Relaxed structures: ZnSnO3

The amount of P in ZnSnO3 was varied, by putting it in place of one Zn atom in cells of 40 and 20 atoms. In each cell the atoms and the lattice relaxed.

ZnSnO3 (R-3), relaxed in HISS:
{"group": "R-3", "cell": {"a": 5.258, "c": 14.032}, "sites": [["O", "18f", 0.009, 0.7013, 0.253], ["Sn", "6c", 0, 0, 0.3496], ["Zn", "6c", 0, 0, 0.1344]]}

P substituting for Zn in ZnSnO3 (R-3), 12.5% P, relaxed in r2SCAN:
{"group": "R3", "cell": {"a": 10.644, "c": 14.361}, "sites": [["O", "9b", 0.0028, 0.1563, 0.7456], ["O", "9b", 0.0059, 0.6889, 0.0836], ["O", "9b", 0.0075, 0.1462, 0.0683], ["O", "9b", 0.0148, 0.3443, 0.5892], ["O", "9b", 0.0167, 0.8454, 0.2699], ["O", "9b", 0.0229, 0.8438, 0.584], ["O", "9b", 0.1605, 0.6819, 0.5801], ["O", "9b", 0.1677, 0.4739, 0.0876], ["P", "3a", 0, 0, 0.1188], ["Sn", "3a", 0, 0, 0.3521], ["Sn", "3a", 0, 0, 0.6527], ["Sn", "9b", 0.0003, 0.4979, 0.344], ["Sn", "9b", 0.159, 0.8245, 0.984], ["Zn", "3a", 0, 0, 0.8665], ["Zn", "9b", 0.0003, 0.5054, 0.1295], ["Zn", "9b", 0.1708, 0.344, 0.204]]}

P substituting for Zn in ZnSnO3 (R-3), 12.5% P, relaxed in PBEsol:
{"group": "R3", "cell": {"a": 10.657, "c": 14.303}, "sites": [["O", "9b", 0.0028, 0.1557, 0.7466], ["O", "9b", 0.0075, 0.6887, 0.0842], ["O", "9b", 0.008, 0.1474, 0.0702], ["O", "9b", 0.0151, 0.3433, 0.588], ["O", "9b", 0.0155, 0.846, 0.2675], ["O", "9b", 0.0231, 0.8432, 0.5832], ["O", "9b", 0.1613, 0.6823, 0.5798], ["O", "9b", 0.1673, 0.4742, 0.0877], ["P", "3a", 0, 0, 0.1216], ["Sn", "3a", 0, 0, 0.3526], ["Sn", "3a", 0, 0, 0.6521], ["Sn", "9b", 0.0002, 0.4982, 0.3449], ["Sn", "9b", 0.1596, 0.8251, 0.9832], ["Zn", "3a", 0, 0, 0.8666], ["Zn", "9b", 0.0001, 0.5047, 0.1298], ["Zn", "9b", 0.1711, 0.3439, 0.2039]]}

P substituting for Zn in ZnSnO3 (R-3), 12.5% P, relaxed in r2SCAN+D3(BJ)-ATM:
{"group": "R3", "cell": {"a": 10.625, "c": 14.3}, "sites": [["O", "9b", 0.0026, 0.156, 0.7458], ["O", "9b", 0.0062, 0.6891, 0.084], ["O", "9b", 0.0077, 0.1465, 0.0689], ["O", "9b", 0.015, 0.3443, 0.5888], ["O", "9b", 0.0169, 0.8455, 0.2697], ["O", "9b", 0.0231, 0.8437, 0.5837], ["O", "9b", 0.1607, 0.6821, 0.5801], ["O", "9b", 0.1677, 0.4739, 0.0875], ["P", "3a", 0, 0, 0.1196], ["Sn", "3a", 0, 0, 0.3522], ["Sn", "3a", 0, 0, 0.6522], ["Sn", "9b", 0.0003, 0.4978, 0.3445], ["Sn", "9b", 0.159, 0.8246, 0.9836], ["Zn", "3a", 0, 0, 0.8659], ["Zn", "9b", 0.0004, 0.5054, 0.13], ["Zn", "9b", 0.1708, 0.3437, 0.2035]]}

P substituting for Zn in ZnSnO3 (R-3), 12.5% P, relaxed in HSE06:
{"group": "R3", "cell": {"a": 10.634, "c": 14.464}, "sites": [["O", "9b", 0.0039, 0.1577, 0.7447], ["O", "9b", 0.0052, 0.6887, 0.0823], ["O", "9b", 0.0066, 0.1451, 0.067], ["O", "9b", 0.0149, 0.3453, 0.5908], ["O", "9b", 0.0155, 0.845, 0.2705], ["O", "9b", 0.0227, 0.8445, 0.5852], ["O", "9b", 0.1591, 0.6809, 0.5808], ["O", "9b", 0.1689, 0.4747, 0.087], ["P", "3a", 0, 0, 0.1171], ["Sn", "3a", 0, 0, 0.3511], ["Sn", "3a", 0, 0, 0.654], ["Sn", "9b", 0.0001, 0.4981, 0.343], ["Sn", "9b", 0.1589, 0.8243, 0.985], ["Zn", "3a", 0, 0, 0.8685], ["Zn", "9b", 0.0001, 0.5054, 0.1282], ["Zn", "9b", 0.1706, 0.3443, 0.2054]]}

P substituting for Zn in ZnSnO3 (R-3), 25% P, spin-polarized, relaxed in r2SCAN (doubtful):
20
Lattice="2.6745 -4.6323 0 2.6745 4.6323 0 -2.6745 -1.5441 10.9895" pbc="T T T"
O 1.69 -3.034 0.754
O 1.876 0.054 0.754
O 1.783 2.98 0.754
Zn 0 0 0.995
P 2.674 1.544 3.989
O 0.913 -1.911 4.673
O 3.237 0.165 4.673
O 1.199 1.746 4.673
Sn 2.674 -1.544 5.698
Sn 0 0 6.265
O 1.902 -2.92 7.1
O -1.097 -1.525 7.1
O 1.869 -0.187 7.1
Zn 0 -3.088 7.833
Zn 2.674 -1.544 8.752
O 0.881 -4.485 9.482
O 0.769 -1.627 9.482
O 1.025 1.48 9.482
Sn 0 0 10.532
Sn 0 -3.088 10.791

P substituting for Zn in ZnSnO3 (R-3), 25% P, spin-polarized, relaxed in PBEsol (doubtful: the result may have an error that comes from the set-up or the analysis):
20
Lattice="2.6782 -4.6387 0 2.6782 4.6387 0 -2.6782 -1.5462 11.116" pbc="T T T"
O 1.685 -3.038 0.738
O 1.883 0.06 0.738
O 1.789 2.978 0.738
Zn 0 0 0.884
P 2.678 1.546 4.097
O 0.889 -1.879 4.769
O 3.284 0.169 4.769
O 1.183 1.71 4.769
Sn 2.678 -1.546 5.807
Sn 0 0 6.35
O 1.895 -2.919 7.206
O -1.098 -1.538 7.206
O 1.881 -0.182 7.206
Zn 0 -3.092 7.929
Zn 2.678 -1.546 8.844
O 0.875 -4.494 9.571
O 0.776 -1.634 9.571
O 1.027 1.489 9.571
Sn 0 0 10.619
Sn 0 -3.092 10.893

P substituting for Zn in ZnSnO3 (R-3), 25% P, spin-polarized, relaxed in r2SCAN+D3(BJ)-ATM:
20
Lattice="2.6705 -4.6254 0 2.6705 4.6254 0 -2.6705 -1.5418 10.5948" pbc="T T T"
O 1.69 -3.03 0.845
O 1.871 0.051 0.845
O 1.779 2.979 0.845
Zn 0 0 1.105
P 2.67 1.542 3.701
O 0.907 -1.899 4.382
O 3.242 0.164 4.382
O 1.191 1.735 4.382
Sn 2.67 -1.542 5.409
Sn 0 0 5.977
O 1.897 -2.914 6.809
O -1.095 -1.526 6.809
O 1.869 -0.185 6.809
Zn 0 -3.084 7.539
Zn 2.67 -1.542 8.454
O 0.881 -4.478 9.179
O 0.767 -1.623 9.179
O 1.022 1.476 9.179
Sn 0 0 10.23
Sn 0 -3.084 10.485

P substituting for Zn in ZnSnO3 (R-3), 25% P, spin-polarized, relaxed in HSE06 (doubtful: it relaxed to a cell whose proportions differ from the given one's by over 8%):
20
Lattice="2.6697 -4.6241 0 2.6697 4.6241 0 -2.6697 -1.5414 12.1411" pbc="T T T"
O 1.684 -3.025 0.468
O 1.878 0.054 0.468
O 1.778 2.971 0.468
Zn 0 0 0.733
P 2.67 1.541 4.851
O 0.912 -1.914 5.547
O 3.226 0.167 5.547
O 1.201 1.747 5.547
Sn 2.67 -1.541 6.553
Sn 0 0 7.1
O 1.911 -2.923 7.945
O -1.094 -1.508 7.945
O 1.853 -0.194 7.945
Zn 0 -3.083 8.685
Zn 2.67 -1.541 9.613
O 0.881 -4.475 10.359
O 0.765 -1.624 10.359
O 1.024 1.475 10.359
Sn 0 0 11.401
Sn 0 -3.083 11.66

P substituting for Zn in ZnSnO3 (R-3), 25% P, spin-polarized, relaxed in HISS (doubtful: it relaxed to a cell whose proportions differ from the given one's by over 8%):
20
Lattice="2.6523 -4.5939 0 2.6523 4.5939 0 -2.6523 -1.5313 12.0926" pbc="T T T"
O 1.677 -3.01 0.443
O 1.859 0.052 0.443
O 1.768 2.957 0.443
Zn 0 0 0.756
P 2.652 1.531 4.838
O 0.919 -1.921 5.546
O 3.181 0.165 5.546
O 1.204 1.757 5.546
Sn 2.652 -1.531 6.53
Sn 0 0 7.082
O 1.905 -2.909 7.912
O -1.085 -1.49 7.912
O 1.832 -0.195 7.912
Zn 0 -3.063 8.641
Zn 2.652 -1.531 9.582
O 0.877 -4.445 10.314
O 0.759 -1.612 10.314
O 1.017 1.463 10.314
Sn 0 0 11.346
Sn 0 -3.063 11.602
